Relaxed structures: Cd3Zn2S3Se2

One point defect at a time was put into Cd3Zn2S3Se2: Cd vacancy (next to 2 S and 2 Se); Li interstitial. The perfect cell has 30 atoms. Its lattice was held, and the atoms relaxed.

Cd3Zn2S3Se2 (Imm2), relaxed in r2SCAN:
{"group": "Imm2", "cell": {"a": 4.056, "b": 4.078, "c": 29.238}, "sites": [["Cd", "2a", 0, 0, 0.4036], ["Cd", "2a", 0, 0, 0.6021], ["Cd", "2a", 0, 0, 0.79], ["S", "2b", 0, 0.5, 0.1542], ["S", "2b", 0, 0.5, 0.5502], ["S", "2b", 0, 0.5, 0.7382], ["Se", "2b", 0, 0.5, 0.347], ["Se", "2b", 0, 0.5, 0.9608], ["Zn", "2a", 0, 0, 0.0079], ["Zn", "2a", 0, 0, 0.196]]}

A neutral Cd vacancy (next to 2 S and 2 Se) in Cd3Zn2S3Se2 (Imm2), 30-atom cell, relaxed in r2SCAN:
29
Lattice="4.0565 4.0777 0 8.113 -4.0777 0 2.0282 2.0388 -14.6191" pbc="T T T"
Zn 10.127 -1.978 -14.373
Zn 6.085 2.039 -14.363
Zn 10.155 1.978 -14.373
S 8.123 2.005 -13.148
S 12.169 2.039 -13.139
S 4.046 2.073 -13.148
Cd 8.113 -0.015 -11.578
Cd 12.169 0.015 -11.578
Cd 8.113 4.078 -11.641
S 6.073 0.014 -10.107
S 10.141 0 -10.058
S 6.097 4.064 -10.107
Zn 2.16 1.989 -8.866
Zn 10.01 2.088 -8.866
Zn 6.085 2.039 -8.784
S 8.113 -2.039 -7.676
S 4.088 1.861 -7.57
S 8.081 2.217 -7.57
Cd 11.954 -0.098 -6.433
Cd 8.328 0.098 -6.433
Se 2.851 -0.067 -4.453
Se 10.141 0 -4.47
Se 5.262 0.067 -4.453
Cd 5.983 -1.944 -2.836
Cd 2.13 1.944 -2.836
Cd 6.085 2.039 -2.771
Se 8.113 -2.039 -1.268
Se 8.096 1.99 -1.089
Se 4.074 2.088 -1.089

A neutral Cd vacancy (next to 2 S and 2 Se) in Cd3Zn2S3Se2 (Imm2), 30-atom cell, relaxed in PBEsol:
29
Lattice="4.0266 4.0474 0 8.0532 -4.0474 0 2.0133 2.0237 -14.4938" pbc="T T T"
Zn 10.051 -1.961 -14.252
Zn 10.082 1.961 -14.252
Zn 6.04 2.024 -14.247
S 8.064 1.991 -13.031
S 12.08 2.024 -13.019
S 4.016 2.057 -13.031
Cd 8.052 -0.013 -11.476
Cd 12.081 0.013 -11.476
Cd 8.053 4.047 -11.538
S 6.027 0.017 -10.012
S 10.067 0 -9.968
S 6.053 4.03 -10.012
Zn 2.146 1.978 -8.779
Zn 9.933 2.07 -8.779
Zn 6.04 2.024 -8.696
S 8.053 -2.024 -7.611
S 4.06 1.825 -7.475
S 8.02 2.222 -7.475
Cd 11.849 -0.097 -6.374
Cd 8.284 0.097 -6.374
Se 2.82 -0.069 -4.446
Se 10.067 0 -4.42
Se 5.234 0.069 -4.446
Cd 5.937 -1.908 -2.823
Cd 2.116 1.908 -2.823
Cd 6.04 2.024 -2.774
Se 8.053 -2.024 -1.268
Se 8.032 1.975 -1.091
Se 4.048 2.072 -1.091

A neutral Li interstitial in Cd3Zn2S3Se2 (Imm2), 30-atom cell, relaxed in r2SCAN:
31
Lattice="4.0565 4.0777 0 8.113 -4.0777 0 2.0282 2.0388 -14.6191" pbc="T T T"
Zn 2.083 2.013 -14.385
Zn 6.202 1.978 -14.391
Zn 10.133 2.048 -14.391
Li 4.111 4.051 -14.447
S 8.167 2.013 -13.126
S 12.207 1.971 -13.142
S 4.127 2.055 -13.142
Cd 8.164 -0.022 -11.613
Cd 8.171 4.047 -11.613
Cd 4.111 4.051 -11.473
S 6.139 -0.026 -10.118
S 10.16 -0.031 -10.081
S 6.174 4.057 -10.081
Zn 2.083 2.013 -8.861
Zn 6.152 2.002 -8.882
Zn 10.182 2.023 -8.882
S 8.157 -2.067 -7.688
S 4.121 2.015 -7.688
S 8.167 2.013 -7.672
Cd 4.115 -0.018 -6.178
Cd 8.163 -0.035 -6.178
Cd 4.111 4.051 -6.187
Se 2.08 -0.027 -4.524
Se 6.139 -0.026 -4.51
Se 10.198 -0.026 -4.524
Cd 6.077 -2.072 -2.903
Cd 2.083 2.013 -2.915
Cd 6.201 2.019 -2.903
Se 8.135 -2.06 -1.169
Se 4.144 2.008 -1.169
Se 8.167 2.013 -1.151

A neutral Li interstitial in Cd3Zn2S3Se2 (Imm2), 30-atom cell, relaxed in PBEsol:
31
Lattice="4.0266 4.0474 0 8.0532 -4.0474 0 2.0133 2.0237 -14.4938" pbc="T T T"
Zn 2.067 1.998 -14.262
Zn 6.149 1.969 -14.265
Zn 10.065 2.026 -14.265
Li 4.081 4.021 -14.326
S 4.096 2.029 -13.022
S 8.107 1.998 -13.011
S 12.118 1.967 -13.022
Cd 8.104 -0.015 -11.509
Cd 8.11 4.01 -11.509
Cd 4.081 4.021 -11.388
S 6.094 -0.026 -10.03
S 10.089 -0.03 -9.998
S 6.125 4.026 -9.998
Zn 2.067 1.998 -8.788
Zn 6.106 1.988 -8.806
Zn 10.108 2.007 -8.806
S 8.098 -2.054 -7.617
S 4.09 2.001 -7.617
S 8.107 1.998 -7.6
Cd 4.081 -0.016 -6.126
Cd 8.107 -0.036 -6.126
Cd 4.081 4.021 -6.13
Se 2.065 -0.019 -4.483
Se 6.094 -0.026 -4.478
Se 10.123 -0.033 -4.483
Cd 6.022 -2.057 -2.888
Cd 2.067 1.998 -2.873
Cd 6.166 2.005 -2.888
Se 8.061 -2.045 -1.169
Se 4.127 1.993 -1.169
Se 8.107 1.998 -1.144
